Relaxed structures: InGa3Sb4

In InGa3Sb4, every Ga atom was replaced by B or Al. Each began in the structure of InGa3Sb4, and the atoms and the lattice relaxed within its symmetry.

InAl3Sb4 (Pm), relaxed in PBE (VASP):
{"group": "Pm", "cell": {"a": 7.347, "b": 4.459, "c": 7.729, "beta": 90.01}, "sites": [["Al", "1a", 0.5005, 0, 0.8372], ["Al", "1a", 0.9996, 0, 0.1677], ["Al", "1b", 0.5002, 0.5, 0.3296], ["In", "1b", 0.9977, 0.5, 0.6652], ["Sb", "1a", 0.1337, 0, 0.8468], ["Sb", "1a", 0.6292, 0, 0.1678], ["Sb", "1b", 0.1306, 0.5, 0.3202], ["Sb", "1b", 0.6089, 0.5, 0.6656]]}

InAl3Sb4 (Pm), held on the lattice of InGa3Sb4, relaxed in PBE (VASP):
{"group": "Pm", "cell": {"a": 7.343, "b": 4.457, "c": 7.726, "beta": 90.01}, "sites": [["Al", "1a", 0.5005, 0, 0.1628], ["Al", "1a", 0.9996, 0, 0.8323], ["Al", "1b", 0.5002, 0.5, 0.6704], ["In", "1b", 0.9977, 0.5, 0.3348], ["Sb", "1a", 0.1337, 0, 0.1532], ["Sb", "1a", 0.6292, 0, 0.8322], ["Sb", "1b", 0.1306, 0.5, 0.6798], ["Sb", "1b", 0.6089, 0.5, 0.3344]]}
